Relaxed structures: ZrSn3S7Se

Sheets with different numbers of layers were taken from layered ZrSn3S7Se, stacked as in the bulk. Each sheet stands free in vacuum, and its atoms and in-plane lattice relaxed.

ZrSn3S7Se (Pm), relaxed in rVV10 (our DFT code):
{"group": "Pm", "cell": {"a": 8.725, "b": 3.747, "c": 8.866, "beta": 95.72}, "sites": [["S", "1a", 0.4658, 0, 0.7952], ["S", "1a", 0.5386, 0, 0.2028], ["S", "1a", 0.9598, 0, 0.29], ["S", "1b", 0.2092, 0.5, 0.0478], ["S", "1b", 0.288, 0.5, 0.4673], ["S", "1b", 0.7046, 0.5, 0.5385], ["S", "1b", 0.7873, 0.5, 0.9592], ["Se", "1a", 0.0377, 0, 0.6958], ["Sn", "1a", 0.4941, 0, 0.4892], ["Sn", "1a", 0.9972, 0, 0.996], ["Sn", "1b", 0.7501, 0.5, 0.2489], ["Zr", "1b", 0.2676, 0.5, 0.7693]]}

ZrSn3S7Se (Pm), relaxed in LDA (CP2K):
{"group": "Pm", "cell": {"a": 8.423, "b": 3.638, "c": 8.606, "beta": 95.98}, "sites": [["S", "1a", 0.4688, 0, 0.7965], ["S", "1a", 0.5365, 0, 0.2017], ["S", "1a", 0.9624, 0, 0.2928], ["S", "1b", 0.2134, 0.5, 0.0502], ["S", "1b", 0.2845, 0.5, 0.4635], ["S", "1b", 0.7062, 0.5, 0.5404], ["S", "1b", 0.7872, 0.5, 0.9583], ["Se", "1a", 0.0328, 0, 0.6935], ["Sn", "1a", 0.4934, 0, 0.4906], ["Sn", "1a", 0.9999, 0, 0.9974], ["Sn", "1b", 0.7501, 0.5, 0.2493], ["Zr", "1b", 0.2647, 0.5, 0.7658]]}

A sheet of ZrSn3S7Se (Pm), 1 layer, relaxed in HSE06+D3 (VASP):
12
Lattice="12.752 0 0 0 3.6639 0 0 0 16.1115" pbc="T T F"
Se 2.18 0 6.529
S 8.523 0 6.581
S 11.68 1.832 6.605
S 5.296 1.832 6.664
Sn 6.412 0 8.012
Sn 12.739 0 8.044
Sn 9.567 1.832 8.041
Zr 3.182 1.832 8.262
S 10.608 0 9.488
S 7.44 1.832 9.48
S 4.286 0 9.602
S 0.975 1.832 9.557

A sheet of ZrSn3S7Se (Pm), 1 layer, relaxed in rVV10 (our DFT code):
12
Lattice="12.9877 0 0 0 3.7397 0 0 0 16.1115" pbc="T T F"
S 8.664 0 6.487
S 11.905 1.87 6.505
Se 2.292 0 6.573
S 5.314 1.87 6.681
Sn 0.006 0 7.982
Sn 6.533 0 7.98
Sn 9.751 1.87 7.982
Zr 3.22 1.87 8.425
S 10.815 0 9.466
S 7.596 1.87 9.487
S 0.965 1.87 9.601
S 4.369 0 9.697

A sheet of ZrSn3S7Se (Pm), 1 layer, relaxed in r2SCAN+D3(BJ) (our DFT code):
12
Lattice="12.782 0 0 0 3.6788 0 0 0 16.1115" pbc="T T F"
Se 2.191 0 6.534
S 8.54 0 6.566
S 11.707 1.839 6.586
S 5.303 1.839 6.663
Sn 6.426 0 8.013
Sn 12.77 0 8.035
Sn 9.589 1.839 8.035
Zr 3.184 1.839 8.278
S 10.635 0 9.492
S 7.463 1.839 9.49
S 4.302 0 9.609
S 0.974 1.839 9.564

A sheet of ZrSn3S7Se (Pm), 1 layer, relaxed in LDA (CP2K):
12
Lattice="12.5961 0 0 0 3.6289 0 0 0 16.1115" pbc="T T F"
S 8.407 0 6.511
S 11.557 1.814 6.54
Se 2.23 0 6.61
S 5.144 1.814 6.7
Sn 0.009 0 7.99
Sn 6.332 0 7.971
Sn 9.455 1.814 7.98
Zr 3.117 1.814 8.422
S 10.485 0 9.436
S 7.365 1.814 9.447
S 0.911 1.814 9.586
S 4.267 0 9.673

A sheet of ZrSn3S7Se (Pm), 2 layers, relaxed in HSE06+D3 (VASP):
24
Lattice="12.7501 0 0 0 3.663 0 0 0 22.0115" pbc="T T F"
Se 2.158 0 6.385
S 8.511 0 6.458
S 5.283 1.831 6.524
S 11.657 1.831 6.48
Sn 6.392 0 7.878
Sn 12.723 0 7.914
Sn 9.548 1.831 7.923
Zr 3.164 1.831 8.112
S 7.413 1.831 9.348
S 10.594 0 9.366
S 0.965 1.831 9.419
S 4.263 0 9.455
S 2.072 0 12.615
Se 8.475 0 12.566
S 5.23 1.831 12.648
S 11.592 1.831 12.691
Sn 12.705 0 14.039
Sn 6.286 0 14.087
Sn 3.114 1.831 14.077
Zr 9.482 1.831 14.287
S 4.151 0 15.526
S 0.984 1.831 15.507
S 10.585 0 15.631
S 7.278 1.831 15.595

A sheet of ZrSn3S7Se (Pm), 2 layers, relaxed in rVV10 (our DFT code):
24
Lattice="13.0163 0 0 0 3.7438 0 0 0 22.0115" pbc="T T F"
Se 2.242 0 6.484
S 8.702 0 6.543
S 11.893 1.872 6.547
S 5.358 1.872 6.631
Sn 6.533 0 7.979
Sn 13.01 0 7.997
Sn 9.757 1.872 8.059
Zr 3.216 1.872 8.287
S 10.843 0 9.532
S 7.563 1.872 9.515
S 4.324 0 9.605
S 0.998 1.872 9.57
S 2.102 0 12.412
S 5.346 1.872 12.446
Se 8.707 0 12.461
S 11.762 1.872 12.569
Sn 6.432 0 13.918
Sn 12.97 0 13.881
Sn 3.182 1.872 13.917
Zr 9.66 1.872 14.29
S 4.243 0 15.401
S 1.01 1.872 15.396
S 7.417 1.872 15.512
S 10.795 0 15.579

A sheet of ZrSn3S7Se (Pm), 2 layers, relaxed in r2SCAN+D3(BJ) (our DFT code):
24
Lattice="12.7828 0 0 0 3.6783 0 0 0 22.0115" pbc="T T F"
Se 2.159 0 6.458
S 8.532 0 6.536
S 5.294 1.839 6.597
S 11.678 1.839 6.552
Sn 6.404 0 7.959
Sn 12.754 0 7.989
Sn 9.569 1.839 8.012
Zr 3.165 1.839 8.191
S 7.428 1.839 9.445
S 4.27 0 9.533
S 10.625 0 9.464
S 0.969 1.839 9.504
S 2.077 0 12.515
Se 8.504 0 12.49
S 5.25 1.839 12.55
S 11.618 1.839 12.608
Sn 6.305 0 14.003
Sn 12.74 0 13.959
Sn 3.125 1.839 13.986
Zr 9.506 1.839 14.221
S 4.164 0 15.448
S 0.997 1.839 15.433
S 7.298 1.839 15.523
S 10.622 0 15.557

A sheet of ZrSn3S7Se (Pm), 2 layers, relaxed in LDA (CP2K):
24
Lattice="12.6286 0 0 0 3.635 0 0 0 22.0115" pbc="T T F"
Se 2.17 0 6.603
S 8.461 0 6.707
S 11.557 1.818 6.721
S 5.227 1.818 6.753
Sn 0.012 0 8.14
Sn 6.339 0 8.103
Sn 9.474 1.818 8.195
Zr 3.131 1.818 8.345
S 10.527 0 9.64
S 7.334 1.818 9.608
S 4.202 0 9.681
S 0.987 1.818 9.669
S 2.03 0 12.322
Se 8.438 0 12.372
S 5.189 1.818 12.364
S 11.401 1.818 12.47
Sn 6.232 0 13.815
Sn 12.566 0 13.767
Sn 3.075 1.818 13.796
Zr 9.359 1.818 14.152
S 0.969 1.818 15.244
S 4.098 0 15.255
S 10.483 0 15.434
S 7.168 1.818 15.378
